Relaxed structures: BaGe6

In BaGe6, every Ge atom was replaced by Ga, Sn or Pb. Each began in the structure of BaGe6, and the atoms and the lattice relaxed within its symmetry.

BaGe6 (Cmcm), relaxed in HSEsol:
{"group": "Cmcm", "cell": {"a": 4.059, "b": 12.574, "c": 12.698}, "sites": [["Ba", "4c", 0, 0.1867, 0.75], ["Ge", "8f", 0, 0.0802, 0.1522], ["Ge", "8f", 0, 0.259, 0.0558], ["Ge", "8f", 0, 0.48, 0.095]]}

BaGa6 (Cmcm), relaxed in PBEsol:
{"group": "Cmcm", "cell": {"a": 4.411, "b": 11.493, "c": 11.822}, "sites": [["Ba", "4c", 0, 0.1764, 0.75], ["Ga", "8f", 0, 0.1262, 0.1385], ["Ga", "8f", 0, 0.3181, 0.0176], ["Ga", "8f", 0, 0.4901, 0.6326]]}

BaGa6 (Cmcm), relaxed in HSE06:
{"group": "Cmcm", "cell": {"a": 4.451, "b": 11.656, "c": 12.016}, "sites": [["Ba", "4c", 0, 0.1748, 0.75], ["Ga", "8f", 0, 0.1271, 0.1389], ["Ga", "8f", 0, 0.3185, 0.0177], ["Ga", "8f", 0, 0.4891, 0.6311]]}

BaGa6 (Cmcm), relaxed in HSEsol:
{"group": "Cmcm", "cell": {"a": 4.394, "b": 11.504, "c": 11.832}, "sites": [["Ba", "4c", 0, 0.175, 0.75], ["Ga", "8f", 0, 0.1273, 0.1384], ["Ga", "8f", 0, 0.3188, 0.0174], ["Ga", "8f", 0, 0.4894, 0.6318]]}

BaSn6 (Cmcm), unstable to distortion according to a learned potential, relaxed in PBEsol:
{"group": "Cmcm", "cell": {"a": 4.62, "b": 14.248, "c": 14.113}, "sites": [["Ba", "4c", 0, 0.1776, 0.75], ["Sn", "8f", 0, 0.0787, 0.1503], ["Sn", "8f", 0, 0.2607, 0.0599], ["Sn", "8f", 0, 0.4729, 0.0976]]}

BaSn6 (Cmcm), unstable to distortion according to a learned potential, relaxed in HSE06:
{"group": "Cmcm", "cell": {"a": 4.629, "b": 14.429, "c": 14.289}, "sites": [["Ba", "4c", 0, 0.1757, 0.75], ["Sn", "8f", 0, 0.0795, 0.1511], ["Sn", "8f", 0, 0.26, 0.0597], ["Sn", "8f", 0, 0.4753, 0.0967]]}

BaSn6 (Cmcm), unstable to distortion according to a learned potential, relaxed in HSEsol:
{"group": "Cmcm", "cell": {"a": 4.581, "b": 14.249, "c": 14.098}, "sites": [["Ba", "4c", 0, 0.1763, 0.75], ["Sn", "8f", 0, 0.0794, 0.1509], ["Sn", "8f", 0, 0.2601, 0.0598], ["Sn", "8f", 0, 0.4746, 0.097]]}

BaPb6 (Cmcm), relaxed in PBEsol:
{"group": "Cmcm", "cell": {"a": 5.098, "b": 16.744, "c": 11.761}, "sites": [["Ba", "4c", 0, 0.1659, 0.75], ["Pb", "8f", 0, 0.0588, 0.1113], ["Pb", "8f", 0, 0.2488, 0.0752], ["Pb", "8f", 0, 0.4463, 0.1075]]}

BaPb6 (Cmcm), relaxed in HSE06:
{"group": "Cmcm", "cell": {"a": 5.14, "b": 16.803, "c": 12.041}, "sites": [["Ba", "4c", 0, 0.167, 0.75], ["Pb", "8f", 0, 0.0576, 0.1126], ["Pb", "8f", 0, 0.2486, 0.0735], ["Pb", "8f", 0, 0.448, 0.1076]]}

BaPb6 (Cmcm), relaxed in HSEsol:
{"group": "Cmcm", "cell": {"a": 5.069, "b": 16.573, "c": 11.87}, "sites": [["Ba", "4c", 0, 0.1674, 0.75], ["Pb", "8f", 0, 0.0579, 0.1129], ["Pb", "8f", 0, 0.2485, 0.074], ["Pb", "8f", 0, 0.4477, 0.1079]]}
